Computed properties of RuPt2RhNi2 (C2)

RuPt2RhNi2 was modelled from RuRh3Co2 (C2/m; itself made from Rh by substitution) by replacing Co by Ni, then replacing 66.7% of the Rh by Pt in an ordered pattern.

How was it computed?
VASP relaxed the cell in PBEsol, with PBE PAW potentials (Ni, Ru_pv, Rh_pv, Pt), a 450 eV cutoff, Gaussian smearing of 0.1 eV. A copy was also relaxed with the machine-learned potential SevenNet-0.

Computing times, on virtual CPUs of a shared server
Method | k-points | One run
PBEsol (VASP) | 9×9×8 | 4.3 min on 4 CPUs
SevenNet-0 | n/a | under 1 s on 1 CPU
One run is the wall time to compute the 6-atom cell from scratch, at fixed geometry with those k-points, plus any analysis of its bands, orbitals and charges, which differs between methods.

The density of states is a broadened average over interpolated bands, and can be 20% or more from the value at the Fermi level itself. Bulk RuPt2RhNi2 was computed with parallel spins. At its relaxed geometry under PBEsol, one antiparallel start ends within 15 meV per magnetic atom, so the true order is left open. The k-mesh alone can make changes of about 3% in the density of states, so its trend here is hardly resolved.

Where are the atoms?
The crystal is monoclinic (C2). Its primitive cell in POSCAR format:
RuPt2RhNi2
1.0
-4.5929 -0.0045 0.0005
2.2799 -3.9871 0.0005
0.7632 1.3171 4.2815
Ni Ru Pt Rh
2 1 2 1
Direct
0.662 0.338 0
0.3383 0.6617 0
0.498 0.502 0.5
0.0034 0.9966 0
0.8289 0.1711 0.5
0.1694 0.8306 0.5

What does the calculation predict?
Property | PBEsol | SevenNet-0
Formation energy (eV/atom) | 0.024 | 0.023
Spin moment per atom (μB) | 0.17 | n/a
Volume per atom (Å³) | 13.08 | 13.57
Bulk modulus (GPa) | n/a | 255
Density of states within 0.4 eV of E_F (states/eV per atom) | 1.55 | n/a

It has no band gap in PBEsol, and the states at the Fermi level are mainly Ni d and Pt d.

What is known of its stability?
At 0 K, SevenNet-0 finds no imaginary vibration in a supercell of 48 atoms. In PBEsol it is unstable against its elements.